Relaxed structures from a DFT study of Ni on Al's site in Al2O3 (R-3c)

They can include metastable forms, forms that only their symmetry keeps from distorting, and reference structures, such as a clean host or a free molecule. Many lattices were held, and may come from another functional.

A supercell with the defect (31 Al, 1 Ni and 48 O atoms, charge +1), relaxed in r2SCAN:
80
Lattice="-4.7539 -8.2341 0 -9.5079 0 0 -4.7539 -2.7447 -8.6536" pbc="T T T"
Al -14.262 -8.235 -8.421
Al -9.524 -8.227 -8.416
Al -11.871 -4.107 -8.416
Al -7.129 -4.134 -8.416
O -13.332 -9.614 -7.578
O -11.16 -8.351 -7.57
O -15.921 -8.346 -7.58
O -8.783 -6.752 -7.572
O -13.53 -6.738 -7.58
O -10.965 -5.487 -7.573
O -6.202 -5.489 -7.571
O -8.776 -4.228 -7.572
O -11.161 -2.625 -7.571
O -8.598 -9.602 -7.54
O -13.524 -4.222 -7.538
O -6.4 -2.643 -7.54
Al -11.877 -6.861 -6.732
Al -7.135 -6.855 -6.732
Al -9.511 -2.752 -6.732
Ni -4.753 -2.746 -6.632
Al -16.625 -9.588 -6.263
Al -11.907 -9.602 -6.262
Al -14.254 -5.511 -6.262
Al -9.508 -5.49 -6.253
O -14.992 -9.718 -5.413
O -10.245 -9.734 -5.398
O -12.614 -8.126 -5.412
O -7.854 -8.122 -5.409
O -15.18 -6.861 -5.412
O -10.425 -6.866 -5.41
O -12.614 -5.607 -5.408
O -7.856 -5.597 -5.41
O -10.242 -4.008 -5.411
O -5.463 -4.005 -5.398
O -12.816 -2.727 -5.397
O -8.055 -2.741 -5.409
Al -14.262 -8.234 -4.562
Al -9.482 -8.206 -4.556
Al -11.873 -4.154 -4.555
Al -7.169 -4.109 -4.555
Al -11.887 -6.874 -4.089
Al -7.119 -6.857 -4.089
Al -9.517 -2.737 -4.089
Al -4.754 -2.744 -4.019
O -10.955 -8.25 -3.264
O -6.395 -5.362 -3.264
O -11.174 -2.856 -3.263
O -6.209 -8.231 -3.243
O -13.531 -6.975 -3.242
O -8.769 -6.971 -3.243
O -11.16 -5.387 -3.243
O -8.594 -4.11 -3.243
O -3.833 -4.125 -3.241
O -6.409 -2.853 -3.239
O -8.784 -1.261 -3.243
O -4.018 -1.256 -3.24
Al -9.508 -5.49 -2.41
Al -4.756 -5.499 -2.401
Al -7.138 -1.367 -2.401
Al -2.368 -1.37 -2.401
Al -14.262 -8.234 -1.921
Al -9.498 -8.237 -1.915
Al -11.892 -4.125 -1.915
Al -7.133 -4.107 -1.915
O -12.612 -8.346 -1.078
O -7.847 -8.345 -1.068
O -10.229 -6.755 -1.087
O -5.483 -6.752 -1.079
O -12.81 -5.501 -1.068
O -8.052 -5.482 -1.087
O -10.241 -4.235 -1.087
O -5.484 -4.23 -1.083
O -7.867 -2.624 -1.069
O -3.104 -2.637 -1.083
O -10.428 -1.373 -1.078
O -5.673 -1.371 -1.083
Al -11.87 -6.872 -0.261
Al -7.129 -6.844 -0.261
Al -9.524 -2.753 -0.261
Al -4.754 -2.745 -0.239

A supercell with the defect (63 Al, 1 Ni and 96 O atoms, charge +1), relaxed in r2SCAN:
160
Lattice="9.5079 -5.4894 -4.3268 0 10.9788 -4.3268 9.5079 5.4894 4.3268" pbc="T T T"
O 10.246 4.013 -7.538
O 7.86 5.588 -7.538
O 10.418 6.867 -7.538
Ni 9.508 5.489 -6.633
Al 9.516 2.722 -6.262
Al 7.108 6.866 -6.262
Al 11.9 6.88 -6.262
O 8.777 -1.485 -5.407
O 8.589 1.375 -5.41
O 6.406 2.64 -5.411
O 11.153 2.632 -5.406
O 8.799 4.228 -5.399
O 13.527 4.228 -5.411
O 6.21 5.494 -5.406
O 10.955 5.506 -5.398
O 8.77 6.734 -5.398
O 4.026 6.753 -5.408
O 13.53 6.751 -5.41
O 6.404 8.342 -5.411
O 11.16 8.343 -5.406
O 8.591 9.601 -5.411
Al 9.507 0 -4.566
Al 7.094 4.123 -4.552
Al 11.898 4.082 -4.552
Al 4.754 8.235 -4.566
Al 14.263 8.233 -4.566
Al 9.532 8.263 -4.552
Al 9.492 -2.737 -4.091
Al 7.132 1.372 -4.091
Al 11.884 1.361 -4.083
Al 4.744 5.496 -4.083
Al 14.262 5.49 -4.091
Al 2.392 9.617 -4.091
Al 7.13 9.606 -4.091
Al 11.895 9.612 -4.083
Al 16.64 9.589 -4.091
Al 9.508 5.489 -4.02
O 12.596 -2.859 -3.25
O 7.869 2.869 -3.265
O 12.597 5.38 -3.265
O 0.734 6.989 -3.25
O 8.058 8.22 -3.265
O 15.194 12.338 -3.25
O 7.856 -2.863 -3.242
O 10.234 -1.266 -3.244
O 8.052 0.001 -3.247
O 12.807 -0.002 -3.243
O 5.485 1.263 -3.248
O 10.236 1.258 -3.244
O 14.991 1.26 -3.24
O 3.104 2.856 -3.24
O 12.611 2.851 -3.242
O 5.672 4.122 -3.242
O 10.429 4.112 -3.243
O 15.179 4.119 -3.248
O 3.103 5.378 -3.242
O 7.854 5.381 -3.243
O 5.48 6.974 -3.244
O 10.241 6.976 -3.243
O 14.989 6.973 -3.247
O 3.295 8.238 -3.244
O 12.808 8.236 -3.244
O 17.568 8.235 -3.242
O 5.483 9.495 -3.247
O 10.242 9.496 -3.242
O 14.995 9.496 -3.244
O 3.101 11.097 -3.242
O 7.859 11.086 -3.248
O 12.614 11.092 -3.243
O 10.429 12.353 -3.24
Al 7.131 -1.369 -2.406
Al 11.882 -1.364 -2.401
Al 4.754 2.744 -2.404
Al 9.508 2.737 -2.396
Al 14.262 2.745 -2.404
Al 2.385 6.86 -2.401
Al 7.124 6.866 -2.396
Al 11.892 6.866 -2.396
Al 16.636 6.86 -2.406
Al 4.757 10.977 -2.406
Al 9.507 10.979 -2.404
Al 14.256 10.973 -2.401
Al 4.759 -0.002 -1.928
Al 9.508 0 -1.924
Al 14.264 0.001 -1.918
Al 2.377 4.115 -1.918
Al 7.13 4.12 -1.911
Al 11.883 4.115 -1.911
Al 16.638 4.122 -1.928
Al 4.754 8.234 -1.924
Al 9.511 8.234 -1.911
Al 14.262 8.234 -1.924
Al 7.127 12.348 -1.928
Al 11.883 12.353 -1.918
O 3.834 -1.37 -1.08
O 13.343 -1.374 -1.082
O 1.647 -0.111 -1.073
O 6.406 -0.114 -1.085
O 11.157 -0.112 -1.079
O 15.921 -0.11 -1.069
O 4.033 1.482 -1.084
O 8.778 1.484 -1.085
O 13.536 1.485 -1.077
O 18.288 1.481 -1.073
O 1.453 2.735 -1.069
O 6.214 2.744 -1.085
O 10.963 2.743 -1.078
O 15.716 2.752 -1.084
O 4.026 4.004 -1.077
O 8.781 4.007 -1.082
O 13.532 4.009 -1.085
O 1.647 5.6 -1.082
O 6.402 5.602 -1.078
O 11.156 5.601 -1.082
O 15.912 5.605 -1.085
O 3.832 6.863 -1.079
O 8.587 6.861 -1.082
O 13.342 6.86 -1.085
O 6.404 8.124 -1.085
O 11.158 8.123 -1.078
O 8.778 9.715 -1.085
O 13.535 9.718 -1.079
O 6.206 10.978 -1.085
O 10.962 10.98 -1.077
O 8.775 12.235 -1.084
O 6.405 13.833 -1.08
O 11.151 13.842 -1.069
O 8.589 15.097 -1.073
Al 2.394 1.364 -0.262
Al 16.638 1.391 -0.262
Al 9.493 13.713 -0.262
Al 7.131 1.371 -0.242
Al 11.885 1.372 -0.237
Al 4.754 5.49 -0.237
Al 9.508 5.489 -0.234
Al 14.263 5.491 -0.242
Al 7.129 9.607 -0.242
Al 11.885 9.606 -0.237
Al 4.756 2.747 0.239
Al 9.508 2.745 0.244
Al 14.259 2.746 0.239
Al 7.131 6.861 0.244
Al 11.885 6.862 0.244
Al 9.509 10.976 0.239
O 5.672 1.373 1.08
O 7.86 2.632 1.083
O 12.614 2.634 1.087
O 5.482 4.227 1.087
O 10.236 4.228 1.086
O 14.991 4.226 1.08
O 8.052 5.489 1.086
O 12.807 5.491 1.083
O 10.236 6.75 1.087
O 7.858 8.345 1.083
O 10.428 9.607 1.087
O 7.861 10.87 1.08
Al 7.132 4.115 1.92
Al 11.886 4.119 1.92
Al 9.505 8.234 1.92
Al 9.508 5.489 2.408

A supercell with the defect (31 Al, 1 Ni and 48 O atoms, charge +1), relaxed in HSE06:
80
Lattice="-4.7509 -8.2288 0 -9.5018 0 0 -4.7509 -2.7429 -8.6486" pbc="T T T"
Al -14.253 -8.229 -8.412
Al -9.517 -8.224 -8.406
Al -11.866 -4.103 -8.407
Al -7.123 -4.129 -8.406
O -13.322 -9.609 -7.573
O -15.913 -8.342 -7.574
O -11.154 -8.346 -7.565
O -13.522 -6.731 -7.574
O -8.778 -6.748 -7.566
O -10.958 -5.482 -7.566
O -6.197 -5.486 -7.565
O -8.769 -4.226 -7.565
O -11.154 -2.622 -7.565
O -8.601 -9.608 -7.528
O -13.521 -4.205 -7.526
O -6.381 -2.643 -7.528
Al -11.869 -6.857 -6.728
Al -7.131 -6.851 -6.728
Al -9.505 -2.75 -6.727
Ni -4.75 -2.743 -6.618
Al -16.614 -9.581 -6.258
Al -11.9 -9.597 -6.257
Al -14.244 -5.508 -6.257
Al -9.502 -5.486 -6.246
O -14.983 -9.712 -5.408
O -10.232 -9.735 -5.403
O -12.605 -8.121 -5.407
O -7.849 -8.117 -5.405
O -15.17 -6.855 -5.407
O -10.418 -6.862 -5.405
O -12.606 -5.603 -5.404
O -7.851 -5.593 -5.406
O -10.236 -4.005 -5.406
O -5.456 -3.993 -5.404
O -12.818 -2.727 -5.403
O -8.05 -2.739 -5.404
Al -14.253 -8.229 -4.559
Al -9.476 -8.201 -4.552
Al -11.866 -4.151 -4.551
Al -7.164 -4.106 -4.552
Al -11.879 -6.87 -4.083
Al -7.114 -6.852 -4.083
Al -9.513 -2.735 -4.083
Al -4.751 -2.742 -4.009
O -10.946 -8.245 -3.261
O -6.391 -5.356 -3.261
O -11.168 -2.855 -3.26
O -6.205 -8.225 -3.239
O -13.522 -6.971 -3.238
O -8.763 -6.966 -3.239
O -11.154 -5.383 -3.239
O -8.588 -4.106 -3.24
O -3.831 -4.123 -3.238
O -6.405 -2.85 -3.237
O -8.778 -1.259 -3.239
O -4.015 -1.255 -3.238
Al -9.502 -5.486 -2.408
Al -4.754 -5.495 -2.398
Al -7.133 -1.364 -2.399
Al -2.365 -1.37 -2.398
Al -14.253 -8.229 -1.917
Al -9.491 -8.231 -1.91
Al -11.885 -4.122 -1.91
Al -7.129 -4.104 -1.91
O -12.604 -8.34 -1.076
O -7.84 -8.34 -1.064
O -10.222 -6.75 -1.085
O -5.481 -6.747 -1.077
O -12.804 -5.498 -1.064
O -8.048 -5.478 -1.084
O -10.235 -4.233 -1.085
O -5.48 -4.227 -1.081
O -7.862 -2.621 -1.065
O -3.102 -2.635 -1.081
O -10.421 -1.373 -1.076
O -5.67 -1.37 -1.081
Al -11.861 -6.868 -0.26
Al -7.125 -6.839 -0.26
Al -9.519 -2.752 -0.261
Al -4.751 -2.743 -0.238

A supercell with the defect (31 Al, 1 Ni and 48 O atoms, charge +1), relaxed in PBEsol:
80
Lattice="-4.7727 -8.2666 0 -9.5455 0 0 -4.7727 -2.7555 -8.6721" pbc="T T T"
Al -14.318 -8.267 -8.435
Al -9.561 -8.261 -8.427
Al -11.92 -4.123 -8.427
Al -7.156 -4.148 -8.427
O -13.382 -9.653 -7.593
O -8.632 -9.643 -7.551
O -15.986 -8.381 -7.595
O -11.205 -8.385 -7.585
O -13.585 -6.761 -7.595
O -8.819 -6.776 -7.586
O -11.007 -5.508 -7.587
O -6.225 -5.511 -7.585
O -8.811 -4.246 -7.586
O -6.423 -2.651 -7.551
O -11.206 -2.633 -7.586
O -13.58 -4.238 -7.549
Al -11.924 -6.889 -6.748
Al -7.163 -6.882 -6.748
Al -9.549 -2.762 -6.748
Ni -4.772 -2.756 -6.642
Al -16.693 -9.627 -6.272
Al -11.951 -9.641 -6.271
Al -14.31 -5.529 -6.271
Al -9.545 -5.511 -6.261
O -15.051 -9.758 -5.424
O -10.284 -9.776 -5.407
O -12.663 -8.157 -5.422
O -7.883 -8.152 -5.419
O -15.241 -6.887 -5.422
O -10.468 -6.893 -5.42
O -12.663 -5.632 -5.418
O -7.886 -5.621 -5.42
O -10.282 -4.022 -5.421
O -5.482 -4.018 -5.407
O -8.09 -2.751 -5.419
O -12.871 -2.737 -5.406
Al -14.318 -8.267 -4.575
Al -9.518 -8.239 -4.568
Al -11.921 -4.171 -4.567
Al -7.197 -4.124 -4.567
Al -11.934 -6.902 -4.093
Al -7.147 -6.884 -4.094
Al -9.556 -2.748 -4.093
Al -4.773 -2.754 -4.024
O -10.996 -8.284 -3.271
O -6.42 -5.38 -3.271
O -11.22 -2.869 -3.27
O -6.231 -8.263 -3.249
O -13.585 -7.004 -3.247
O -8.804 -6.999 -3.248
O -11.206 -5.407 -3.248
O -8.626 -4.125 -3.248
O -3.846 -4.142 -3.245
O -6.437 -2.866 -3.244
O -8.82 -1.263 -3.249
O -4.034 -1.258 -3.245
Al -9.545 -5.511 -2.417
Al -4.775 -5.52 -2.407
Al -7.166 -1.372 -2.407
Al -2.377 -1.375 -2.407
Al -14.318 -8.266 -1.921
Al -9.535 -8.27 -1.914
Al -11.94 -4.141 -1.914
Al -7.161 -4.122 -1.914
O -12.661 -8.381 -1.079
O -7.876 -8.38 -1.068
O -10.269 -6.78 -1.089
O -5.504 -6.777 -1.08
O -12.863 -5.523 -1.068
O -8.086 -5.503 -1.088
O -10.281 -4.253 -1.089
O -5.504 -4.248 -1.083
O -7.898 -2.632 -1.069
O -3.116 -2.645 -1.084
O -10.471 -1.378 -1.079
O -5.698 -1.376 -1.083
Al -11.918 -6.9 -0.262
Al -7.156 -6.871 -0.262
Al -9.563 -2.763 -0.263
Al -4.773 -2.756 -0.242
